Hf4Zr2InBi2 (Amm2)

This crystal was built from Hf6GaBi2 (P-62m) by replacing 33.3% of the Hf by Zr in an ordered pattern, then replacing Ga by In.

Our DFT code relaxed the cell in r2SCAN, with our DFT code's soft PAW datasets, plane waves to 500 eV, Gaussian smearing of 0.1 eV. A copy was also relaxed with the hybrid HSE06 (our DFT code), PBEsol (our DFT code) and the machine-learned potential MACE-MPA-0.

Computing times, on virtual CPUs of a shared AMD EPYC server
Method | k-points | One run
r2SCAN (our DFT code) | 5×5×9 | 2.1 min on 1 CPU
r2SCAN (VASP) | 5×5×9 | not given
PBEsol (our DFT code) | 5×5×9 | 75 s on 1 CPU
r2SCAN (our DFT code, second run) | 5×5×9 | 70 s on 1 CPU
SCAN+rVV10 (VASP) | 5×5×9 | not given
HSE06 (our DFT code) | 5×5×9 | 90 s on 8 CPUs
HISS (our DFT code) | 5×5×9 | 1.7 min on 8 CPUs
MACE-MPA-0 | n/a | under 1 s on 1 CPU
One run is the wall time to compute the 9-atom cell from scratch, at fixed geometry with those k-points, plus any analysis of its bands, orbitals and charges, which differs between methods.

HSE06 tends to make a metal's bands too wide and its moments too large, so a GGA is often nearer to measurement. The density of states is a broadened average over interpolated bands, and can be 20% or more from the value at the Fermi level itself.

The crystal is orthorhombic (Amm2). Its primitive cell in extended XYZ format, in Å:
9
Lattice="7.7146 0 0 -3.8573 6.6541 0 0 0 4.0522" pbc="T T T"
In 0.008 0 0
Zr -2.3 3.97 0
Zr 1.558 2.684 0
Hf 4.63 0 0
Hf 6.745 1.637 2.026
Hf 1.908 0 2.026
Hf 2.888 5.017 2.026
Bi 3.853 2.215 2.026
Bi -0.004 4.439 2.026

Property | r2SCAN | HSE06 | PBEsol | MACE-MPA-0
Formation energy (eV/atom) | −0.265 | −0.290 | −0.237 | −0.137
Volume per atom (Å³) | 23.11 | 23.06 | 22.49 | 23.03
Bulk modulus (GPa) | n/a | n/a | 114 | 104
Density of states at E_F (states/eV per atom) | 0.36 | 0.29 | 0.38 | n/a
Shear modulus (GPa) | n/a | n/a | 45 | 39
Debye temperature from elasticity (K) | n/a | n/a | 231 | 216
Highest phonon at Γ (cm⁻¹) | n/a | n/a | 231 | 196

It has no band gap in r2SCAN, and the states at the Fermi level are mainly Hf d and Zr d. It has none in HSE06 or HISS either.

At 0 K, PBEsol finds no imaginary vibration at the zone centre.